Relaxed structures: Bi2O2Se

Shear strain was applied to Bi2O2Se between [001] and [100]. The strain is the decrease of the right angle between them, in hundredths of a radian. Only the atoms relaxed in the strained cells.

Bi2O2Se (I4/mmm), relaxed in LDA (our DFT code):
{"group": "I4/mmm", "cell": {"a": 3.842, "c": 12.026}, "sites": [["Bi", "4e", 0, 0, 0.3545], ["O", "4d", 0, 0.5, 0.25], ["Se", "2a", 0, 0, 0]]}

Bi2O2Se (I4/mmm), relaxed in vdW-DF2 (VASP):
{"group": "I4/mmm", "cell": {"a": 4.027, "c": 12.843}, "sites": [["Bi", "4e", 0, 0, 0.3506], ["O", "4d", 0, 0.5, 0.25], ["Se", "2a", 0, 0, 0]]}

Bi2O2Se (I4/mmm), relaxed in LAK (VASP):
{"group": "I4/mmm", "cell": {"a": 3.954, "c": 12.593}, "sites": [["Bi", "4e", 0, 0, 0.3507], ["O", "4d", 0, 0.5, 0.25], ["Se", "2a", 0, 0, 0]]}

Bi2O2Se (I4/mmm), +0.75% shear strain between [001] and [100], relaxed in HSE06 (our DFT code):
{"group": "C2/m", "cell": {"a": 12.814, "b": 3.875, "c": 3.875, "beta": 107.17}, "sites": [["Bi", "4i", 0.1476, 0.5, 0.6518], ["O", "4i", 0.25, 0.5, 0.2494], ["Se", "2a", 0, 0, 0]]}

Bi2O2Se (I4/mmm), +0.75% shear strain between [001] and [100], relaxed in PBEsol (VASP):
{"group": "C2/m", "cell": {"a": 12.723, "b": 3.874, "c": 3.874, "beta": 107.3}, "sites": [["Bi", "4i", 0.1456, 0.5, 0.649], ["O", "4i", 0.25, 0.5, 0.2496], ["Se", "2a", 0, 0, 0]]}

Bi2O2Se (I4/mmm), +0.75% shear strain between [001] and [100], relaxed in r2SCAN (our DFT code):
{"group": "C2/m", "cell": {"a": 12.859, "b": 3.893, "c": 3.893, "beta": 107.19}, "sites": [["Bi", "4i", 0.1476, 0.5, 0.6517], ["O", "4i", 0.25, 0.5, 0.2495], ["Se", "2a", 0, 0, 0]]}

Bi2O2Se (I4/mmm), +0.75% shear strain between [001] and [100], relaxed in LDA (our DFT code):
{"group": "C2/m", "cell": {"a": 12.598, "b": 3.842, "c": 3.842, "beta": 107.33}, "sites": [["Bi", "4i", 0.1455, 0.5, 0.6488], ["O", "4i", 0.25, 0.5, 0.2496], ["Se", "2a", 0, 0, 0]]}

Bi2O2Se (I4/mmm), +0.75% shear strain between [001] and [100], relaxed in vdW-DF2 (VASP):
{"group": "C2/m", "cell": {"a": 13.431, "b": 4.027, "c": 4.027, "beta": 107.02}, "sites": [["Bi", "4i", 0.1494, 0.5, 0.6534], ["O", "4i", 0.25, 0.5, 0.2496], ["Se", "2a", 0, 0, 0]]}

Bi2O2Se (I4/mmm), +0.75% shear strain between [001] and [100], relaxed in LAK (VASP):
{"group": "C2/m", "cell": {"a": 13.171, "b": 3.954, "c": 3.954, "beta": 107.04}, "sites": [["Bi", "4i", 0.1493, 0.5, 0.654], ["O", "4i", 0.25, 0.5, 0.2494], ["Se", "2a", 0, 0, 0]]}

Bi2O2Se (I4/mmm), +1.5% shear strain between [001] and [100], relaxed in HSE06 (our DFT code):
{"group": "C2/m", "cell": {"a": 12.786, "b": 3.875, "c": 3.876, "beta": 106.78}, "sites": [["Bi", "4i", 0.1476, 0.5, 0.6558], ["O", "4i", 0.25, 0.5, 0.2488], ["Se", "2a", 0, 0, 0]]}

Bi2O2Se (I4/mmm), +1.5% shear strain between [001] and [100], relaxed in PBEsol (VASP):
{"group": "C2/m", "cell": {"a": 12.696, "b": 3.874, "c": 3.874, "beta": 106.91}, "sites": [["Bi", "4i", 0.1456, 0.5, 0.6523], ["O", "4i", 0.25, 0.5, 0.2491], ["Se", "2a", 0, 0, 0]]}

Bi2O2Se (I4/mmm), +1.5% shear strain between [001] and [100], relaxed in r2SCAN (our DFT code):
{"group": "C2/m", "cell": {"a": 12.831, "b": 3.893, "c": 3.893, "beta": 106.8}, "sites": [["Bi", "4i", 0.1475, 0.5, 0.6557], ["O", "4i", 0.25, 0.5, 0.2489], ["Se", "2a", 0, 0, 0]]}

Bi2O2Se (I4/mmm), +1.5% shear strain between [001] and [100], relaxed in LDA (our DFT code):
{"group": "C2/m", "cell": {"a": 12.571, "b": 3.842, "c": 3.842, "beta": 106.93}, "sites": [["Bi", "4i", 0.1455, 0.5, 0.652], ["O", "4i", 0.25, 0.5, 0.2491], ["Se", "2a", 0, 0, 0]]}

Bi2O2Se (I4/mmm), +1.5% shear strain between [001] and [100], relaxed in vdW-DF2 (VASP):
{"group": "C2/m", "cell": {"a": 13.403, "b": 4.027, "c": 4.027, "beta": 106.63}, "sites": [["Bi", "4i", 0.1494, 0.5, 0.6575], ["O", "4i", 0.25, 0.5, 0.2491], ["Se", "2a", 0, 0, 0]]}

Bi2O2Se (I4/mmm), +1.5% shear strain between [001] and [100], relaxed in LAK (VASP):
{"group": "C2/m", "cell": {"a": 13.143, "b": 3.954, "c": 3.954, "beta": 106.65}, "sites": [["Bi", "4i", 0.1493, 0.5, 0.6596], ["O", "4i", 0.25, 0.5, 0.2488], ["Se", "2a", 0, 0, 0]]}

Bi2O2Se (I4/mmm), +2.25% shear strain between [001] and [100], relaxed in HSE06 (our DFT code):
{"group": "C2/m", "cell": {"a": 12.759, "b": 3.875, "c": 3.876, "beta": 106.39}, "sites": [["Bi", "4i", 0.1476, 0.5, 0.6598], ["O", "4i", 0.25, 0.5, 0.2482], ["Se", "2a", 0, 0, 0]]}

Bi2O2Se (I4/mmm), +2.25% shear strain between [001] and [100], relaxed in PBEsol (VASP):
{"group": "C2/m", "cell": {"a": 12.668, "b": 3.874, "c": 3.874, "beta": 106.51}, "sites": [["Bi", "4i", 0.1456, 0.5, 0.6556], ["O", "4i", 0.2499, 0.5, 0.2487], ["Se", "2a", 0, 0, 0]]}

Bi2O2Se (I4/mmm), +2.25% shear strain between [001] and [100], relaxed in r2SCAN (our DFT code):
{"group": "C2/m", "cell": {"a": 12.804, "b": 3.893, "c": 3.893, "beta": 106.41}, "sites": [["Bi", "4i", 0.1475, 0.5, 0.6596], ["O", "4i", 0.25, 0.5, 0.2484], ["Se", "2a", 0, 0, 0]]}

Bi2O2Se (I4/mmm), +2.25% shear strain between [001] and [100], relaxed in LDA (our DFT code):
{"group": "C2/m", "cell": {"a": 12.544, "b": 3.842, "c": 3.842, "beta": 106.54}, "sites": [["Bi", "4i", 0.1455, 0.5, 0.6552], ["O", "4i", 0.25, 0.5, 0.2487], ["Se", "2a", 0, 0, 0]]}

Bi2O2Se (I4/mmm), +2.25% shear strain between [001] and [100], relaxed in vdW-DF2 (VASP):
{"group": "C2/m", "cell": {"a": 13.374, "b": 4.027, "c": 4.027, "beta": 106.23}, "sites": [["Bi", "4i", 0.1493, 0.5, 0.6615], ["O", "4i", 0.25, 0.5, 0.2487], ["Se", "2a", 0, 0, 0]]}

Bi2O2Se (I4/mmm), +2.25% shear strain between [001] and [100], relaxed in LAK (VASP):
{"group": "C2/m", "cell": {"a": 13.115, "b": 3.954, "c": 3.954, "beta": 106.25}, "sites": [["Bi", "4i", 0.1493, 0.5, 0.6638], ["O", "4i", 0.25, 0.5, 0.2481], ["Se", "2a", 0, 0, 0]]}
